Crystal record: Al2Se3S2 (Cm)

This crystal was modelled from Ga2Se5 (I4/m) by replacing 40% of the Se by S in an ordered pattern, then replacing Ga by Al.

How was it computed?
VASP relaxed the cell in HSE06, with PBE PAW potentials (Al, S, Se), a 450 eV cutoff, Gaussian smearing of 0.02 eV, 25% exact exchange screened at 0.2 1/Å, and energies, forces and stresses corrected to twice the k-points along each axis by r2SCAN's change. A copy was also relaxed with r2SCAN (VASP) and the machine-learned potential PET-OMAD-S.

Computing times, on virtual CPUs of a shared AMD EPYC server
Method | k-points | One run
HSE06 (VASP) | 2×2×2 | 3.2 min on 1 CPU
r2SCAN (VASP) | 5×5×5 | 3.9 min on 1 CPU
mTASK (VASP) | 5×5×5 | 2.9 min on 1 CPU
RS-DDH (VASP) | 3×3×3 | 2.6 min on 4 CPUs
PET-OMAD-S | n/a | under 1 s on 1 CPU
One run is the wall time to compute the 7-atom cell from scratch, at fixed geometry with those k-points, plus any analysis of its bands, orbitals and charges, which differs between methods. One run of RS-DDH (VASP) leaves out the run for its permittivity. Semilocal runs correct the energies, forces and stresses of HSE06 (VASP) for a coarse k-mesh, and a single run's time leaves them out.

The formation energy's elemental references include the S8 molecule. The HSE06 k-mesh is coarse, which can put its gap about 0.1 eV off.

Where are the atoms?
The crystal is monoclinic (Cm). Its primitive cell in extended XYZ format, in Å:
7
Lattice="-3.6646 3.7055 3.1121 3.6646 -3.7055 3.1121 3.6512 3.6921 -3.1121" pbc="T T T"
Al 0.059 3.718 1.554
Al 3.723 0.012 1.558
Se 0.029 7.274 0
Se 2.472 1.419 3.112
Se -1.363 2.491 3.112
S 1.089 2.478 0
S 4.931 1.083 0

What does the calculation predict?
Property | Method and value
Band gap (eV) | HSE06 gives 2.71, r2SCAN gives 2.02
Formation energy (eV/atom) | HSE06 gives −0.698, r2SCAN gives −0.739, PET-OMAD-S gives −0.630
Volume per atom (Å³) | HSE06 gives 24.06, r2SCAN gives 23.80, PET-OMAD-S gives 22.17
Bulk modulus (GPa) | HSE06 gives 17, r2SCAN gives 23, PET-OMAD-S gives 30
Harmonic-mean electron mass (m_e) | r2SCAN gives 0.663

In HSE06 the gap is indirect.

What is known of its stability?
At 0 K, PBEsol in the program VASP finds no imaginary vibration at the zone centre.